Relaxed structures: Pd7In3

One point defect at a time was put into Pd7In3: Pd vacancy (site 1 of 4); Pd vacancy (site 2 of 4); Pd-on-In antisite (next to 12 Pd). The perfect cell has 30 atoms. Its lattice was held, and the atoms relaxed.

A neutral Pd vacancy (site 1 of 4) in Pd7In3 (C2/m), 30-atom cell, relaxed in r2SCAN:
{"group": "P-1", "cell": {"a": 7.006, "b": 7.526, "c": 9.997, "alpha": 111.78, "beta": 91.44, "gamma": 92.71}, "sites": [["In", "1b", 0, 0, 0.5], ["In", "2i", 0.0202, 0.3566, 0.0992], ["In", "2i", 0.3106, 0.6147, 0.5579], ["In", "2i", 0.3247, 0.9971, 0.1641], ["In", "2i", 0.3602, 0.389, 0.7766], ["Pd", "2i", 0.0121, 0.188, 0.3046], ["Pd", "2i", 0.0147, 0.4101, 0.6124], ["Pd", "2i", 0.0178, 0.2158, 0.8084], ["Pd", "2i", 0.3095, 0.5938, 0.0584], ["Pd", "2i", 0.3172, 0.8069, 0.3614], ["Pd", "2i", 0.323, 0.7886, 0.8558], ["Pd", "2i", 0.3363, 0.0014, 0.6678], ["Pd", "2i", 0.3414, 0.4008, 0.2729], ["Pd", "2i", 0.3468, 0.2138, 0.4781], ["Pd", "2i", 0.3489, 0.1905, 0.9714]]}

A neutral Pd vacancy (site 1 of 4) in Pd7In3 (C2/m), 30-atom cell, relaxed in PBEsol (doubtful: it relaxed to a cell whose proportions differ from the given one's by over 8%):
{"group": "P-1", "cell": {"a": 6.953, "b": 7.48, "c": 9.912, "alpha": 111.72, "beta": 91.29, "gamma": 92.74}, "sites": [["In", "1b", 0, 0, 0.5], ["In", "2i", 0.0181, 0.3567, 0.0983], ["In", "2i", 0.3127, 0.6142, 0.5586], ["In", "2i", 0.3232, 0.997, 0.1635], ["In", "2i", 0.3586, 0.3899, 0.7755], ["Pd", "2i", 0.0098, 0.1889, 0.3045], ["Pd", "2i", 0.0133, 0.4101, 0.6114], ["Pd", "2i", 0.0165, 0.2147, 0.8066], ["Pd", "2i", 0.3111, 0.5938, 0.0593], ["Pd", "2i", 0.3186, 0.8056, 0.3618], ["Pd", "2i", 0.3259, 0.7907, 0.8568], ["Pd", "2i", 0.3367, 0.0016, 0.6678], ["Pd", "2i", 0.3393, 0.4005, 0.272], ["Pd", "2i", 0.3449, 0.2114, 0.4764], ["Pd", "2i", 0.348, 0.1917, 0.9704]]}

A neutral Pd vacancy (site 2 of 4) in Pd7In3 (C2/m), 30-atom cell, relaxed in r2SCAN:
29
Lattice="-1.5117 -4.117 5.4641 7.2391 -2.0585 -0.0053 -1.5117 8.2339 5.4641" pbc="T T T"
Pd 0.004 -0.009 0.038
In 2.58 -0.005 0.895
Pd 0.912 2.039 1.798
Pd 3.81 -2.105 2.025
In -0.687 -0.018 2.763
Pd 1.978 4.116 3.425
Pd 4.839 -4.121 3.698
Pd 4.796 0.001 3.652
Pd 0.282 2.033 4.521
Pd 0.308 -2.063 4.568
In 3.073 -1.961 4.647
In 3.072 1.953 4.621
Pd 0.311 6.204 4.554
Pd 5.694 -2.054 5.438
Pd 5.706 2.063 5.441
In 1.043 0.017 6.202
In 1.075 4.1 6.172
Pd 3.924 -4.093 6.385
Pd 3.912 0.033 6.365
Pd 3.93 4.06 6.373
Pd -0.625 2.07 7.238
Pd -0.59 6.185 7.271
Pd 2.278 -2.015 7.469
Pd 2.23 2.058 7.524
In -2.256 0.014 8.197
In -2.267 4.12 8.217
Pd 0.484 4.127 8.868
Pd 3.321 0.003 9.16
In 1.631 2.067 10.21

A neutral Pd vacancy (site 2 of 4) in Pd7In3 (C2/m), 30-atom cell, relaxed in PBEsol (doubtful: it relaxed to a cell whose proportions differ from the given one's by over 8%):
29
Lattice="-1.5 -4.0784 5.4278 7.1971 -2.0392 -0.0013 -1.5 8.1568 5.4278" pbc="T T T"
Pd 0.004 -0.011 0.041
In 2.573 -0.007 0.886
Pd 0.914 2.027 1.776
Pd 3.793 -2.091 2.025
In -0.675 -0.02 2.745
Pd 1.974 4.08 3.388
Pd 4.766 0.001 3.635
Pd 4.801 -4.083 3.688
Pd 0.292 -2.054 4.526
Pd 0.267 2.023 4.478
Pd 0.302 6.146 4.51
In 3.047 -1.938 4.626
In 3.048 1.933 4.598
Pd 5.661 -2.033 5.405
Pd 5.674 2.045 5.408
In 1.046 0.019 6.141
In 1.08 4.061 6.12
Pd 3.906 0.036 6.341
Pd 3.914 -4.054 6.359
Pd 3.922 4.02 6.352
Pd -0.606 2.052 7.181
Pd -0.571 6.118 7.213
Pd 2.27 -1.989 7.426
Pd 2.219 2.038 7.488
In -2.239 0.018 8.141
In -2.25 4.079 8.163
Pd 0.489 4.085 8.803
Pd 3.294 0.003 9.114
In 1.62 2.046 10.161

A neutral Pd-on-In antisite (next to 12 Pd) in Pd7In3 (C2/m), 30-atom cell, relaxed in r2SCAN:
{"group": "P-1", "cell": {"a": 7.006, "b": 7.526, "c": 9.997, "alpha": 111.78, "beta": 91.44, "gamma": 92.71}, "sites": [["In", "2i", 0.0226, 0.3861, 0.6087], ["In", "2i", 0.309, 0.6134, 0.0571], ["In", "2i", 0.3325, 0.9999, 0.6681], ["In", "2i", 0.3563, 0.3833, 0.2726], ["Pd", "1a", 0, 0, 0], ["Pd", "1b", 0, 0, 0.5], ["Pd", "2i", 0.014, 0.2117, 0.309], ["Pd", "2i", 0.0143, 0.1932, 0.8064], ["Pd", "2i", 0.0158, 0.4005, 0.1079], ["Pd", "2i", 0.3183, 0.8074, 0.8612], ["Pd", "2i", 0.3191, 0.5954, 0.5577], ["Pd", "2i", 0.3192, 0.7863, 0.3555], ["Pd", "2i", 0.3325, 0.9986, 0.1653], ["Pd", "2i", 0.346, 0.2119, 0.9763], ["Pd", "2i", 0.3478, 0.4027, 0.7738], ["Pd", "2i", 0.3489, 0.1915, 0.4717]]}

A neutral Pd-on-In antisite (next to 12 Pd) in Pd7In3 (C2/m), 30-atom cell, relaxed in PBEsol (doubtful: it relaxed to a cell whose proportions differ from the given one's by over 8%):
{"group": "P-1", "cell": {"a": 6.953, "b": 7.48, "c": 9.912, "alpha": 111.72, "beta": 91.29, "gamma": 92.74}, "sites": [["In", "2i", 0.0206, 0.3864, 0.6077], ["In", "2i", 0.3115, 0.613, 0.0581], ["In", "2i", 0.3328, 0, 0.668], ["In", "2i", 0.3551, 0.3845, 0.2722], ["Pd", "1a", 0, 0, 0], ["Pd", "1b", 0, 0, 0.5], ["Pd", "2i", 0.0124, 0.1936, 0.8065], ["Pd", "2i", 0.0125, 0.2093, 0.3068], ["Pd", "2i", 0.014, 0.4002, 0.1069], ["Pd", "2i", 0.319, 0.807, 0.8622], ["Pd", "2i", 0.3202, 0.5959, 0.5587], ["Pd", "2i", 0.321, 0.7887, 0.3568], ["Pd", "2i", 0.3319, 0.9991, 0.1649], ["Pd", "2i", 0.3436, 0.2095, 0.9752], ["Pd", "2i", 0.3458, 0.4026, 0.7731], ["Pd", "2i", 0.3472, 0.1929, 0.471]]}
